TiTaAl2 (P2/m)

The starting structure is that of Ti (Fm-3m), with 1/2 of the Ti replaced by Al and 1/4 of the Ti replaced by Ta in one ordered arrangement.

Structure relaxed by PBE in the program VASP. Relaxed separately: the machine-learned potential PET-OMat-S, r2SCAN+rVV10 (our DFT code) and LDA (our DFT code).

Computing times, on virtual CPUs of a shared Intel Xeon (Granite Rapids) server
Method | k-points | One run
PBE (VASP) | 9×14×9 | not given
LDA (our DFT code) | 9×14×9 | 54 s on 1 CPU
r2SCAN+rVV10 (our DFT code) | 9×14×9 | 77 s on 1 CPU
PET-OMat-S | n/a | under 1 s on 1 CPU
One run is the wall time to compute the 4-atom cell from scratch, at fixed geometry with those k-points, plus any analysis of its bands, orbitals and charges, which differs between methods.

The density of states is a broadened average over interpolated bands, and can be 20% or more from the value at the Fermi level itself. The Fermi velocity is from interpolated bands, which at times puts it 10 to 20% too low.

Formation energy (eV/atom): PBE gives −0.135, PET-OMat-S gives −0.143, r2SCAN+rVV10 gives −0.142, LDA gives −0.131
Volume per atom (Å³): PBE gives 17.01, PET-OMat-S gives 17.04, r2SCAN+rVV10 gives 16.69, LDA gives 16.09
Density of states at E_F (states/eV per atom): PBE gives 0.90, r2SCAN+rVV10 gives 0.81, LDA gives 0.88
Mean Fermi velocity (10⁵ m/s): PBE gives 2.8, r2SCAN+rVV10 gives 3.0, LDA gives 3.0

It has no band gap in PBE, and the states at the Fermi level are mainly Ti d and Ta d.

At 0 K, PET-OMat-S finds almost no stiffness against one strain.

The crystal is monoclinic (P2/m). Its primitive cell in extended XYZ format, in Å:
4
Lattice="-1.7894 0 4.7127 0 -2.8555 0 5.0936 0 -0.0982" pbc="T T T"
Al 1.652 0 2.307
Al -0.895 -1.428 2.356
Ti 0 0 0
Ta 2.547 -1.428 -0.049